Rb6TeSe5 (P31m)

Rb6TeSe5 was modelled from RbSe (P-62m) by replacing 16.7% of the Se by Te in an ordered pattern.

Method
We optimised the atoms and lattice with plane-wave HSE06 in VASP, keeping the symmetry. We then ran the hybrid PBE0 (VASP) on the result. For comparison we relaxed it with r2SCAN (VASP) and PBEsol (VASP).

Computing times, on virtual CPUs of a shared Intel Xeon server
Method | k-points | One run
HSE06 (VASP) | 2×2×3 | 5.2 min on 6 CPUs
PBEsol (VASP) | 4×4×5 | 3.6 min on 1 CPU
r2SCAN (VASP) | 4×4×5 | 5.2 min on 2 CPUs
PBE0 (VASP) | 2×2×3 | 2.4 min on 8 CPUs
One run is the wall time to compute the 12-atom cell from scratch, at fixed geometry with those k-points, plus any analysis of its bands, orbitals and charges, which differs between methods. Semilocal runs correct the energies, forces and stresses of HSE06 (VASP) for a coarse k-mesh, and a single run's time leaves them out.

The PBE0 k-mesh misses a band edge, which was reached by a step of 0.56 eV along the r2SCAN bands. Spin-orbit coupling is left out of the properties listed below, though the crystal holds Te. PBE0 is a global hybrid on PBE. PBE0 typically makes a semiconductor's gap 0.5 eV too wide. The HSE06 k-mesh is coarse, which can put its gap about 0.05 eV off.

Structure
The crystal is trigonal (P31m). Its primitive cell in fractional coordinates:
a, b, c = 9.493, 9.493, 6.365 Å; α, β, γ = 90°, 90°, 120°
Te 0 0 0.3087
Se 0 0 0.7134
Se 0.3333 0.6667 0.1864
Se 0.3333 0.6667 0.8082
Se 0.6667 0.3333 0.1864
Se 0.6667 0.3333 0.8082
Rb 0.3212 0 0.9921
Rb 0.6788 0.6788 0.9921
Rb 0 0.3212 0.9921
Rb 0.6402 0 0.5041
Rb 0.3598 0.3598 0.5041
Rb 0 0.6402 0.5041

Rb has 5 Se at 3.43 to 3.67 and 1 Te at 3.63 to 3.65 Å.

Stability
At 0 K, PBEsol finds it unstable, with imaginary vibration at the zone centre (down to 27i cm⁻¹). The machine-learned potential SevenNet-0+D3(BJ) relaxes the crystal into a higher symmetry, or very nearly so.

Properties
Property | HSE06 | r2SCAN | PBE0 | PBEsol
Band gap (eV) | 1.79 | 1.10 | 2.48 | 0.56
Formation energy (eV/atom) | −1.023 | −1.092 | n/a | −0.895
Volume per atom (Å³) | 41.39 | 40.88 | n/a | 38.66
Harmonic-mean electron mass (m_e) | n/a | 0.389 | n/a | 0.257
Harmonic-mean hole mass (m_e) | n/a | 1.76 | n/a | n/a

In HSE06 the gap is indirect; the valence edge is mainly Se p and Te p.